Monoclinic In6Te3Se2S from first principles

This crystal was modelled from In6Se5S (Cm; itself made from InSe by substitution) by replacing 60% of the Se by Te in an ordered pattern.

VASP relaxed the cell in PBE+D3(BJ), with PBE PAW potentials (S, Se, In_d, Te), a 450 eV cutoff, Gaussian smearing of 0.02 eV. That geometry also served for the hybrid HSE06 (VASP).

Computing times, on virtual CPUs of a shared server
Method | k-points | One run
PBE+D3(BJ) (VASP) | 6×6×2 | 3 min on 6 CPUs
r2SCAN (VASP) | 6×6×2 | 8.9 min on 8 CPUs
HSE06 (VASP) | 4×4×1 | 9.5 min on 12 CPUs
One run is the wall time to compute the 12-atom cell from scratch, at fixed geometry with those k-points, plus any analysis of its bands, orbitals and charges, which differs between methods.

The HSE06 k-mesh misses a band edge, which was reached by a step of 0.59 eV along the PBE+D3(BJ) bands. Spin-orbit coupling is left out of the properties listed below, though the crystal holds Te. The formation energy's elemental references include the S8 molecule.

Property | PBE+D3(BJ) | HSE06
Band gap (eV) | 0.56 | 1.13
Formation energy (eV/atom) | −0.372 | n/a
Volume per atom (Å³) | 28.28 | n/a

In PBE+D3(BJ) the gap is indirect; the conduction edge is mainly In s and Te p.

At 0 K, the machine-learned potential SevenNet-l3i5+D3(BJ) finds no imaginary vibration in a supercell of 48 atoms. Its PBE+D3(BJ) energy of mixing from In6Se5S and In6Te5S in the Cm structure is +9 meV/atom.

data_In6Te3Se2S
_symmetry_space_group_name_H-M 'Cm'
_symmetry_Int_Tables_number 8
_cell_length_a 11.967
_cell_length_b 4.262
_cell_length_c 14.152
_cell_angle_alpha 90
_cell_angle_beta 109.91
_cell_angle_gamma 90
loop_
_atom_site_label
_atom_site_fract_x
_atom_site_fract_y
_atom_site_fract_z
S1 0.6571 0 0.89
Te1 0.3488 0 0.1252
Se1 0.6557 0 0.2138
Te2 0.3478 0 0.4613
Se2 0.6549 0 0.5504
Te3 0.3476 0 0.7971
In1 0.1114 0 0.3166
In2 0.8821 0 0.9994
In3 0.1116 0 0.654
In4 0.8858 0 0.3376
In5 0.1118 0 0.9816
In6 0.8853 0 0.6729